Crystal record: Bi3AsSe3Te3 (R3m)

Bi3AsSe3Te3 was built from Bi3SbSe3Te3 (R3m; itself made from Bi2Te3 by substitution) by replacing Sb by As.

Method
Structure relaxed by PBE+D3(BJ) in our DFT code. Also run on that structure: r2SCAN+D4 (our DFT code) and LDA (VASP).

Computing times, on virtual CPUs of a shared Intel Xeon (Granite Rapids) server
Method | k-points | One run
PBE+D3(BJ) (our DFT code) | 6×6×6 | 3.3 min on 1 CPU
LDA (VASP) | 6×6×6 | not given
r2SCAN+D4 (our DFT code) | 6×6×6 | 4.1 min on 1 CPU
One run is the wall time to compute the 10-atom cell from scratch, at fixed geometry with those k-points, plus any analysis of its bands, orbitals and charges, which differs between methods.

Spin-orbit coupling is left out of the properties listed below, though the crystal holds Bi and Te.

Structure
The crystal is trigonal (R3m). Its primitive cell in POSCAR format:
Bi3AsSe3Te3
1.0
2.0891 3.6184 0
4.1782 0 0
-2.0891 1.2061 -19.2337
Se As Te Bi
3 1 3 3
Direct
0.6044 0.7913 0.1869
0.9972 0.0055 0.0083
0.1062 0.7875 0.6813
0.2017 0.5967 0.395
0.8945 0.211 0.3165
0.5035 0.993 0.4894
0.3958 0.2083 0.8125
0.6976 0.6047 0.9071
0.8006 0.3989 0.5983
0.2985 0.4031 0.1046

Properties
Band gap (eV): PBE+D3(BJ) gives 0.19, r2SCAN+D4 gives 0.39, LDA gives 0.10
Formation energy (eV/atom): PBE+D3(BJ) gives −0.253
Volume per atom (Å³): PBE+D3(BJ) gives 29.08

The PBE+D3(BJ) gap is so narrow that the bands may be crossed or inverted. The tight-binding model GFN1-xTB disagrees on the volume per atom, giving 26.56 Å³.